Relaxed structures: Ti5Te4

Films of Ti5Te4 with (001) faces were cut to different thicknesses. Each has the bulk's composition, and bare surfaces. The in-plane lattice was held at the bulk's, and all atoms relaxed.

The (001) surface of Ti5Te4 (I4/m), 3.7 Å film, relaxed in PBE (GPAW):
18
Lattice="10.2102 0 0 0 10.2102 0 0 0 14.8612" pbc="T T F"
Te 6.254 2.217 5.875
Te 2.217 3.956 5.875
Te 7.993 6.254 5.875
Te 3.956 7.993 5.875
Ti 5.105 5.105 6.156
Ti 8.205 0.863 7.385
Ti 0.863 2.005 7.385
Ti 9.347 8.205 7.385
Ti 2.005 9.347 7.385
Ti 4.242 3.1 7.476
Ti 7.11 4.242 7.476
Ti 3.1 5.969 7.476
Ti 5.969 7.11 7.476
Ti 0 0 8.705
Te 2.888 1.149 8.986
Te 9.061 2.888 8.986
Te 1.149 7.322 8.986
Te 7.322 9.061 8.986

The (001) surface of Ti5Te4 (I4/m), 5.6 Å film, relaxed in PBE (GPAW):
27
Lattice="10.2102 0 0 0 10.2102 0 0 0 16.7224" pbc="T T F"
Te 5.957 2.511 6.285
Te 2.511 4.253 6.285
Te 7.699 5.957 6.285
Te 4.253 7.699 6.285
Ti 5.105 5.105 6.845
Ti 8.364 1.378 6.973
Ti 1.378 1.847 6.973
Ti 8.832 8.364 6.973
Ti 1.847 8.832 6.973
Ti 0 0 8.361
Te 3.294 0.436 8.361
Ti 3.944 3.055 8.361
Te 9.774 3.294 8.361
Ti 7.155 3.944 8.361
Ti 3.055 6.266 8.361
Te 0.436 6.917 8.361
Ti 6.266 7.155 8.361
Te 6.917 9.774 8.361
Ti 8.364 1.378 9.749
Ti 1.378 1.847 9.749
Ti 8.832 8.364 9.749
Ti 1.847 8.832 9.749
Ti 5.105 5.105 9.878
Te 5.957 2.511 10.438
Te 2.511 4.253 10.438
Te 7.699 5.957 10.438
Te 4.253 7.699 10.438

The (001) surface of Ti5Te4 (I4/m), 7.4 Å film, relaxed in PBE (GPAW):
36
Lattice="10.2102 0 0 0 10.2102 0 0 0 18.5837" pbc="T T F"
Te 5.94 2.406 6.24
Te 2.406 4.27 6.24
Te 7.804 5.94 6.24
Te 4.27 7.804 6.24
Ti 5.105 5.105 6.648
Ti 8.447 1.139 6.72
Ti 1.139 1.764 6.72
Ti 9.071 8.447 6.72
Ti 1.764 9.071 6.72
Ti 3.876 3.161 8.302
Ti 7.049 3.876 8.302
Ti 3.161 6.334 8.302
Ti 6.334 7.049 8.302
Te 2.897 0.603 8.425
Te 9.607 2.897 8.425
Te 0.603 7.314 8.425
Te 7.314 9.607 8.425
Ti 0 0 8.66
Ti 5.105 5.105 9.924
Te 5.708 2.209 10.159
Te 2.209 4.502 10.159
Te 8.002 5.708 10.159
Te 4.502 8.002 10.159
Ti 8.266 1.229 10.281
Ti 1.229 1.944 10.281
Ti 8.981 8.266 10.281
Ti 1.944 8.981 10.281
Ti 0 0 11.936
Ti 3.966 3.342 11.864
Ti 6.869 3.966 11.864
Ti 3.342 6.244 11.864
Ti 6.244 6.869 11.864
Te 2.699 0.835 12.343
Te 9.375 2.699 12.343
Te 0.835 7.512 12.343
Te 7.512 9.375 12.343
